Orthorhombic Ga2AlPBi2 from first principles

Ga2AlPBi2 was built from Ga2AlPAs2 (Imm2; itself made from GaAs by substitution) by replacing As by Bi.

Structure relaxed by r2SCAN in our DFT code. Relaxed separately: PBEsol (our DFT code) and the machine-learned potential PET-OMAD-S.

Computing times, on virtual CPUs of a shared AMD EPYC server
Method | k-points | One run
r2SCAN (our DFT code) | 9×9×9 | 2.9 min on 1 CPU
PBEsol (our DFT code) | 9×9×9 | 86 s on 1 CPU
OFR2 (VASP) | 9×9×9 | not given
LAK (VASP) | 9×9×9 | not given
HSE06 (our DFT code) | 9×9×9 | 2.3 min on 12 CPUs
PET-OMAD-S | n/a | under 1 s on 1 CPU
One run is the wall time to compute the 6-atom cell from scratch, at fixed geometry with those k-points, plus any analysis of its bands, orbitals and charges, which differs between methods.

The formation energy's elemental references include orthorhombic P. For the thermal conductivity, force constants were fitted to randomly displaced supercells, with k-meshes of their own, for the phonons' Boltzmann equation with three-phonon, four-phonon and isotope scattering. The crystal is perfect, ordered and at its 0 K volume, and conduction and scattering by electrons are left out. With r2SCAN or PBEsol, half of about 90 measured crystals came within a fifth and nine in ten within a factor of 2, not counting the softest and most anharmonic, for which no value is given. Where a gap was too narrow for Born charges, long-range dipole forces are left out, which in tests changed a value by up to about 10%. A random alloy can conduct several times less than an ordered one, and tens of times less if its masses differ widely. A learned potential lacks long-range dipole forces, and is typically 10 to 25% from DFT.

The crystal is orthorhombic (Imm2). Its primitive cell in extended XYZ format, in Å:
6
Lattice="0 -4.262 0 -4.2785 0 0 2.1393 -2.131 -9.1094" pbc="T T T"
Al 0 -4.262 -6.343
P 0 -2.131 -7.576
Ga -2.139 -2.131 -8.85
Ga -2.139 -2.131 -3.036
Bi -2.139 -4.262 -4.682
Bi 0 -2.131 -1.395

Property | r2SCAN | PBEsol | PET-OMAD-S
Formation energy (eV/atom) | −0.120 | −0.026 | −0.029
Volume per atom (Å³) | 27.68 | 27.45 | 27.36
Mean lattice thermal conductivity at 300 K (W/(m K)) | 9.9 | 6.6 | 4.7
Bulk modulus (GPa) | n/a | 52 | 50

It has no band gap in r2SCAN.

At 0 K, r2SCAN finds no imaginary vibration at the zone centre.